Tetragonal Ba2LiAg3Sn4 from first principles

This crystal was built from Ba2MgAg3Sn4 (P-4m2) by replacing Mg by Li.

We optimised the atoms and lattice with plane-wave r2SCAN in VASP, keeping the symmetry. For comparison we relaxed it with PBEsol (Quantum ESPRESSO), the machine-learned potential PET-OMat-S and BEEF-vdW (VASP).

Computing times, on virtual CPUs of a shared Intel Xeon server
Method | k-points | One run
r2SCAN (VASP) | 7×7×3 | not given
r2SCAN (GPAW) | 7×7×3 | 7.8 min on 8 CPUs
PBEsol (Quantum ESPRESSO) | 7×7×3 | not given
BEEF-vdW (VASP) | 7×7×3 | not given
PET-OMat-S | n/a | under 1 s on 1 CPU
One run is the wall time to compute the 10-atom cell from scratch, at fixed geometry with those k-points, plus any analysis of its bands, orbitals and charges, which differs between methods.

BEEF-vdW is a GGA with nonlocal correlation for dispersion forces, fitted with surface chemistry in mind. The density of states is a broadened average over interpolated bands, and can be 20% or more from the value at the Fermi level itself.

The crystal is tetragonal (P-4m2). Its primitive cell in extended XYZ format, in Å:
10
Lattice="4.8177 0 0 0 4.8177 0 0 0 11.5597" pbc="T T T"
Li 0 0 0
Ag 2.409 2.409 0
Ag 0 2.409 7.339
Ag 2.409 0 4.221
Sn 2.409 2.409 5.78
Sn 0 0 5.78
Sn 0 2.409 10.116
Sn 2.409 0 1.444
Ba 0 2.409 2.821
Ba 2.409 0 8.739

At 0 K, PET-OMat-S finds no imaginary vibration in a supercell of 40 atoms.

Method | Formation energy (eV/atom) | Volume per atom (Å³) | Bulk modulus (GPa) | Density of states at E_F (states/eV per atom)
r2SCAN | −0.439 | 26.83 | n/a | 0.52
PBEsol | −0.450 | 25.71 | n/a | 0.54
PET-OMat-S | −0.432 | 27.59 | 43 | n/a
BEEF-vdW | −0.390 | 28.21 | n/a | 0.60

It has no band gap in r2SCAN.